Magnetic moments of Cs2CoF4 (I4/mmm)

The starting structure is that of K2CuF4 (I41/acd), with Cu replaced by Co, and K replaced by Cs.

Method
VASP relaxed the atoms and the lattice in PBE+U, with PBE PAW potentials (F, Co, Cs_sv), a 520 eV cutoff, Gaussian smearing of 0.05 eV, U = 3.32 eV on Co d and 4×4×4 k-points along the computed cell's own vectors. The spins are collinear and spin–orbit coupling is left out, so no moment has an orbital part. An atom's moment is the part within a sphere round it, so the atoms' moments needn't add up to the cell's. In a test, such moments on V to Ni lay typically 0.2 to 0.4 μB from measured ordered moments. In a test, a search of spin orders like the one below ended with antiparallel spins for three in four known antiferromagnets, and with parallel ones for seven in eight ferromagnets.

Computing times, on virtual CPUs of a shared Intel Xeon server
Method | k-points | Work | Runs | Total CPU time
PBE+U (VASP) | 4×4×4 | 1 cell of 28 atoms, relaxed | 12 | 52 h
A total includes any relaxation, mostly from another method's geometry, and further runs for band edges, spin states, other properties or references, whose cells and meshes can differ.

The PBE+U formation energy is against the pure elements, each relaxed by the same method but with no U on Co. It includes the fitted corrections of Wang et al. (2021) that the Materials Project uses: −0.462 eV for each F and −1.638 eV for each Co. In a test on known compounds, such values lay typically 0.05 eV per atom from measured enthalpies, and over 0.18 in one case of ten. It doesn't show whether the crystal is stable against other compounds.

Structure
The crystal is tetragonal (I4/mmm). Its 28-atom cell in extended XYZ format, in Å:
28
Lattice="0 -6.1245 0 -6.1245 0 0 3.0622 -3.0622 -14.8123" pbc="T T T"
F 1.531 -1.533 -7.413
F 1.531 -4.596 -7.413
F -1.531 -1.533 -7.413
F -1.531 -4.596 -7.413
F -1.531 -1.533 -0.007
F -1.531 -4.596 -0.007
F -4.593 -1.533 -0.007
F -4.593 -4.596 -0.007
F -3.062 -3.065 -5.392
F 0 -6.127 -9.434
F -3.062 -3.065 -9.434
F 0 -6.127 -5.392
F -3.062 -6.127 -2.028
F -3.062 -6.127 -12.799
F 0 -3.065 -12.799
F 0 -3.065 -2.028
Co -3.062 -3.065 -7.413
Co 0 -6.127 -7.413
Co 0 -3.065 -0.007
Co -3.062 -0.002 -0.007
Cs -3.062 -3.065 -2.169
Cs 0 -6.127 -12.657
Cs -3.062 -3.065 -12.657
Cs 0 -6.127 -2.169
Cs 0 -3.065 -5.251
Cs 0 -3.065 -9.576
Cs -3.062 -6.127 -9.576
Cs -3.062 -6.127 -5.251

Spin moments in μB, in the same order of atoms:
PBE+U: 0.04 0.04 0.04 0.04 0.04 0.04 0.04 0.04 0.03 0.03 0.03 0.03 0.03 0.03 0.03 0.03 2.80 2.80 2.80 2.80 0.00 0.00 0.00 0.00 0.00 0.00 0.00 0.00

Results
Net spin moment of the 28-atom cell: PBE+U gives 12.00 μB
Formation energy: PBE+U gives −2.721 eV/atom
Volume: PBE+U gives 19.84 Å³ per atom

In PBE+U the state given has parallel spins, and a gap at the computed k-points. Its spins started with sizes of 4 μB on Co. The crystal was first relaxed from a start with parallel spins, and two other patterns of signs were then tried at that geometry. The first state was taken further. The nearest other had antiparallel spins that cancel, and lay within 1 meV per atom of Co of it, above or below. So small a difference leaves the true order open. While the symmetry was kept, the lowest of these states had partly filled d levels and no gap. So it was relaxed again with no symmetry, which lets the d orbitals fill otherwise. That lowered it by 119 meV per atom, and gave the structure and values here. The orders weren't compared again. Any distortions of under 0.02 Å were then averaged out. The crystal started in the space group I41/acd and ended in I4/mmm. That change may belong to this one state at 0 K, and need not be seen in a sample.